Cu2HgPbSe2Te2 (Fmm2)

Cu2HgPbSe2Te2 was modelled from Cu2HgSnSe2Te2 (Fmm2) by replacing Sn by Pb.

Structure relaxed by r2SCAN in our DFT code. Also run on that structure: the hybrid HSE06 (VASP). Relaxed separately: PBEsol (our DFT code) and the machine-learned potential PET-OMAD-S.

Computing times, on virtual CPUs of a shared AMD EPYC server
Method | k-points | One run
r2SCAN (our DFT code) | 7×7×7 | 3.3 min on 1 CPU
PBEsol (our DFT code) | 7×7×7 | 1.7 min on 1 CPU
r2SCAN+rVV10 (our DFT code) | 7×7×7 | 2 min on 1 CPU
v2-sregTM (VASP) | 7×7×7 | not given
HSE06 (VASP) | 6×6×6 | not given
PET-OMAD-S | n/a | under 1 s on 1 CPU
One run is the wall time to compute the 8-atom cell from scratch, at fixed geometry with those k-points, plus any analysis of its bands, orbitals and charges, which differs between methods. HSE06 (VASP) takes its exact exchange from every second k-point along each axis.

HSE06 tends to make a metal's bands too wide and its moments too large, so a GGA is often nearer to measurement. The density of states is a broadened average over interpolated bands, and can be 20% or more from the value at the Fermi level itself.

Property | r2SCAN | HSE06 | PBEsol | PET-OMAD-S
Formation energy (eV/atom) | −0.201 | n/a | −0.111 | −0.104
Volume per atom (Å³) | 28.30 | n/a | 27.55 | 27.58
Bulk modulus (GPa) | n/a | n/a | 53 | 50
Density of states at E_F (states/eV per atom) | 0.27 | 0.10 | 0.33 | n/a
Shear modulus (GPa) | n/a | n/a | 16 | 14
Debye temperature from elasticity (K) | n/a | n/a | 165 | 155
Highest phonon at Γ (cm⁻¹) | 171 | n/a | 186 | 194

It has no band gap in r2SCAN, and the states at the Fermi level are mainly Te p, Se p and Cu d. It has none in HSE06 either.

At 0 K, r2SCAN finds no imaginary vibration at the zone centre.

data_Cu2HgPbSe2Te2
_symmetry_space_group_name_H-M 'Fmm2'
_symmetry_Int_Tables_number 42
_cell_length_a 8.602
_cell_length_b 8.661
_cell_length_c 12.155
_cell_angle_alpha 90
_cell_angle_beta 90
_cell_angle_gamma 90
loop_
_atom_site_label
_atom_site_fract_x
_atom_site_fract_y
_atom_site_fract_z
Cu1 0.25 0.25 0.0006
Se1 0 0.2465 0.0951
Pb1 0 0 0.7328
Te1 0.243 0 0.388
Hg1 0 0 0.2314